Relaxed structures: TiMoSi4

Films of TiMoSi4 with (001) faces were cut to different thicknesses. Each has the bulk's composition, and bare surfaces. Indices refer to the conventional cell of the ordered crystal (P2/c). The in-plane lattice was held at the bulk's, and all atoms relaxed.

TiMoSi4 (P2/c), relaxed in PBEsol (GPAW):
{"group": "P2/c", "cell": {"a": 5.904, "b": 4.656, "c": 5.919, "beta": 92.75}, "sites": [["Mo", "2e", 0, 0.132, 0.75], ["Si", "4g", 0.1618, 0.3751, 0.4111], ["Si", "4g", 0.3428, 0.1259, 0.0942], ["Ti", "2f", 0.5, 0.3767, 0.75]]}

The (001) surface of TiMoSi4 (P2/c), 5.9 Å film, relaxed in PBEsol (GPAW):
12
Lattice="5.9047 0 0 0 4.6548 0 0 0 17.8568" pbc="T T F"
Si 1.948 0.653 6.595
Si 5.105 1.78 6.632
Ti 2.875 2.961 7.403
Mo 5.855 4.114 7.572
Si 3.761 0.601 8.313
Si 0.886 1.796 8.424
Si 4.734 2.858 9.433
Si 1.86 4.054 9.544
Mo 5.67 0.541 10.285
Ti 2.746 1.694 10.453
Si 0.515 2.875 11.224
Si 3.672 4.002 11.262

The (001) surface of TiMoSi4 (P2/c), 8.9 Å film, relaxed in PBEsol (GPAW):
18
Lattice="5.9047 0 0 0 4.6548 0 0 0 20.81" pbc="T T F"
Si 1.947 0.603 6.624
Si 5.066 1.745 6.605
Ti 2.888 2.912 7.44
Mo 5.845 4.075 7.585
Si 3.769 0.583 8.296
Si 0.835 1.767 8.398
Si 1.829 4.067 9.45
Si 4.755 2.874 9.454
Mo 5.692 0.571 10.405
Ti 2.739 1.714 10.405
Si 0.724 2.874 11.356
Si 3.649 4.067 11.36
Si 4.644 1.767 12.412
Si 1.71 0.583 12.514
Mo 5.538 4.075 13.225
Ti 2.591 2.912 13.37
Si 3.532 0.603 14.186
Si 0.413 1.745 14.205

The (001) surface of TiMoSi4 (P2/c), 11.8 Å film, relaxed in PBEsol (GPAW):
24
Lattice="5.9047 0 0 0 4.6548 0 0 0 23.7632" pbc="T T F"
Si 1.92 0.622 6.614
Si 5.061 1.766 6.602
Ti 2.882 2.928 7.438
Mo 5.833 4.093 7.599
Si 3.751 0.601 8.272
Si 0.827 1.779 8.397
Si 4.745 2.879 9.447
Si 1.832 4.084 9.445
Mo 5.709 0.592 10.434
Ti 2.737 1.734 10.403
Si 3.639 4.065 11.329
Si 0.7 2.907 11.352
Si 1.698 0.59 12.434
Si 4.637 1.748 12.411
Mo 5.532 4.063 13.329
Ti 2.6 2.92 13.36
Si 3.505 0.571 14.319
Si 0.592 1.776 14.316
Si 4.51 2.875 15.366
Si 1.586 4.054 15.491
Mo 5.409 0.561 16.164
Ti 2.455 1.727 16.325
Si 3.417 4.032 17.149
Si 0.276 2.889 17.161
